Crystal record: SnPdTe3S (Cm)

This crystal was built from PtPdTe3Se (P3m1; itself made from PdTe2 by substitution) by replacing Se by S, then replacing Pt by Sn.

We optimised the atoms and lattice with plane-wave rVV10 in our DFT code, keeping the symmetry. For comparison we relaxed it with BEEF-vdW (VASP).

Computing times, on virtual CPUs of a shared AMD EPYC server
Method | k-points | One run
rVV10 (our DFT code) | 10×10×3 | 98 s on 1 CPU
BEEF-vdW (VASP) | 10×10×3 | not given
r2SCAN+D3(BJ) (our DFT code) | 10×10×3 | 74 s on 1 CPU
HSE06+D3(BJ) (our DFT code) | 8×8×3 | 82 s on 4 CPUs
PBEsol+DMFT (w2dynamics) | 10×10×4 | not given
One run is the wall time to compute the 6-atom cell from scratch, at fixed geometry with those k-points, plus any analysis of its bands, orbitals and charges, which differs between methods. DMFT's k-points and times are for primitive cells, which can have fewer atoms, and one run covers its bands and all the iterations of its loop.

The formation energy's elemental references include the S8 molecule. BEEF-vdW is a GGA with nonlocal correlation for dispersion forces, fitted with surface chemistry in mind. The density of states is a broadened average over interpolated bands, and can be 20% or more from the value at the Fermi level itself. The geometry comes from the rVV10 functional, which tends to make lattice constants too large, by up to about 3%.

The crystal is monoclinic (Cm). Its primitive cell in extended XYZ format, in Å:
6
Lattice="-4.1259 0 0 2.0629 3.5911 -0.0282 0 0.0838 -10.8534" pbc="T T T"
S 0 2.505 -9.682
Pd 0 0.094 -10.703
Te -2.063 1.229 -7.327
Te 0 2.419 -3.588
Te -2.063 1.194 -1.202
Sn -2.063 3.625 -5.569

Method | Formation energy (eV/atom) | Volume per atom (Å³) | Density of states at E_F (states/eV per atom) | Highest phonon at Γ (cm⁻¹)
rVV10 | −0.159 | 26.80 | 0.51 | 199
BEEF-vdW | −0.115 | 26.98 | 0.48 | n/a

It has no band gap in rVV10. Dynamical mean-field theory (PBEsol+DMFT in w2dynamics; U = 5.1 eV and J = 0.7 eV on Pd d; a static U of 3 eV on S p and 2 eV on Te p) describes the paramagnet at 600 K. Such results depend on U and J, and some true Mott insulators stay metals. The paramagnet is a Fermi liquid. It has a mass enhancement of 1.0 and no large unscreened d moment.

At 0 K, rVV10 finds almost no stiffness against one strain. r2SCAN+D3(BJ) in our DFT code and the hybrid HSE06+D3(BJ) in our DFT code relax the crystal into a higher symmetry, or very nearly so.